Relaxed structures from a DFT study of W on Sn's site in SnO (P4/nmm)

They can include metastable forms and reference structures, such as a clean host or a free molecule. Learned potentials proposed many of the starting structures, and made any amorphous part.

A periodic cell (O24Sn23W, charge +3, net moment 1 μB), relaxed in DD-RSH-CAM:
48
Lattice="7.5891 -3.7946 4.7668 3.7946 7.5891 -4.7668 -3.7946 7.5891 4.7668" pbc="T T T"
Sn 2.87 10.395 -1.154
Sn 2.931 2.935 -1.132
Sn 6.579 6.647 -1.141
Sn 2.86 6.69 -1.147
O 4.714 2.812 0.028
O 8.552 2.883 0.008
O 6.599 4.729 0.018
O 2.827 4.758 -0.015
O 4.713 6.648 0.013
O 8.52 6.623 -0.022
O 0.958 6.684 -0.014
O 2.866 8.547 0.001
O 6.624 8.523 -0.014
O 0.949 10.399 -0.009
O 2.828 12.332 -0.012
O 2.759 0.928 0.102
O 0.983 2.766 0.126
O 0.931 14.314 0.132
W 0.94 0.947 0.6
Sn 4.727 4.773 1.143
Sn 0.966 4.851 1.135
Sn 0.96 8.539 1.109
Sn 4.747 8.543 1.106
Sn 0.974 12.232 1.137
Sn 4.822 0.958 1.17
Sn 8.434 4.758 1.167
Sn 6.54 -0.853 3.626
Sn 2.831 2.833 3.618
Sn 6.62 2.871 3.644
Sn -0.834 6.558 3.624
Sn 6.543 10.321 3.615
Sn 2.89 6.648 3.664
Sn 6.622 6.606 3.656
Sn 2.838 10.428 3.667
O 2.851 4.748 4.745
O 6.688 0.954 4.766
O 4.734 2.818 4.757
O 0.942 2.851 4.759
O 6.626 4.73 4.775
O 0.961 6.673 4.766
O 4.758 6.658 4.8
O 6.677 8.526 4.762
O 2.888 8.559 4.813
O 6.729 -2.813 4.883
Sn 4.709 0.954 5.883
Sn 0.978 4.722 5.878
Sn 4.733 4.724 5.899
Sn 4.766 8.541 5.915

A periodic cell (O24Sn23W, net moment 4 μB), relaxed in DD-RSH-CAM:
48
Lattice="7.5891 -3.7946 4.7668 3.7946 7.5891 -4.7668 -3.7946 7.5891 4.7668" pbc="T T T"
Sn 2.866 6.676 -1.163
Sn 6.625 6.67 -1.157
Sn 2.859 10.412 -1.156
Sn 2.894 2.892 -1.105
O 2.892 0.94 0.04
O 0.965 2.89 0.033
O 4.758 2.857 0.029
O 2.878 4.772 -0.008
O 6.64 4.764 -0.005
O 0.962 6.654 -0.008
O 4.746 6.66 -0.016
O 2.848 8.547 -0.01
O 0.944 10.437 -0.002
O 2.875 12.306 0.015
O 0.945 14.179 0.036
O 8.513 2.84 0.051
O 10.388 4.745 0.05
W 0.951 0.947 0.755
Sn 0.968 4.766 1.124
Sn 4.761 4.776 1.133
Sn 0.949 8.541 1.119
Sn 4.747 8.547 1.113
Sn 0.962 12.316 1.137
Sn 4.754 0.951 1.158
Sn 8.516 4.765 1.156
Sn 2.827 2.818 3.582
Sn 6.642 2.852 3.637
Sn 2.849 6.636 3.648
Sn 6.592 -0.903 3.668
Sn -0.898 6.588 3.667
Sn 6.625 6.639 3.668
Sn 2.849 10.434 3.669
Sn 6.578 10.381 3.687
O 2.837 0.957 4.75
O 0.957 2.834 4.737
O 4.732 2.841 4.738
O 2.846 4.719 4.732
O 4.72 -0.916 4.778
O 6.644 0.971 4.782
O 6.628 4.74 4.779
O 0.975 6.625 4.793
O 4.723 6.63 4.798
O 2.843 8.535 4.788
O 6.607 8.518 4.81
Sn 4.723 0.979 5.885
Sn 0.982 4.709 5.891
Sn 4.724 4.72 5.885
Sn 4.717 8.52 5.931
